Crystal record: HfZr3S8 (P4/mmm)

This crystal was modelled from HfZr3O8 (P4/mmm; itself made from ZrO2 by substitution) by replacing O by S.

VASP relaxed the cell in PBEsol, with PBE PAW potentials (S, Zr_sv, Hf_pv), a 520 eV cutoff, Gaussian smearing of 0.1 eV. A copy was also relaxed with the machine-learned potential MACE-MPA-0.

Computing times, on virtual CPUs of a shared server
Method | k-points | One run
PBEsol (VASP) | 8×8×3 | 3.2 min on 4 CPUs
MACE-MPA-0 | n/a | under 1 s on 1 CPU
One run is the wall time to compute the 12-atom cell from scratch, at fixed geometry with those k-points, plus any analysis of its bands, orbitals and charges, which differs between methods.

A machine-learned potential finds that this structure, once disturbed, distorts and gains at least 254 meV per atom. The formation energy's elemental references include the S8 molecule.

{"space_group": "P4/mmm (No. 123)", "abc_angstrom": [4.369, 4.369, 12.35], "angles": [90, 90, 90], "sites": [["S", "4i", 0, 0.5, 0.1235], ["S", "4i", 0, 0.5, 0.3748], ["Zr", "2g", 0, 0, 0.2495], ["Zr", "1d", 0.5, 0.5, 0.5], ["Hf", "1c", 0.5, 0.5, 0]]}

Hf has 8 S at 2.66 Å; Zr has 8 S at 2.68 Å.

At 0 K, MACE-MPA-0 finds it unstable, with imaginary vibration at the zone centre (down to 111i cm⁻¹).

Property | PBEsol | MACE-MPA-0
Formation energy (eV/atom) | −1.331 | −1.279
Volume per atom (Å³) | 19.64 | 20.40
Bulk modulus (GPa) | n/a | 103

It has no band gap in PBEsol.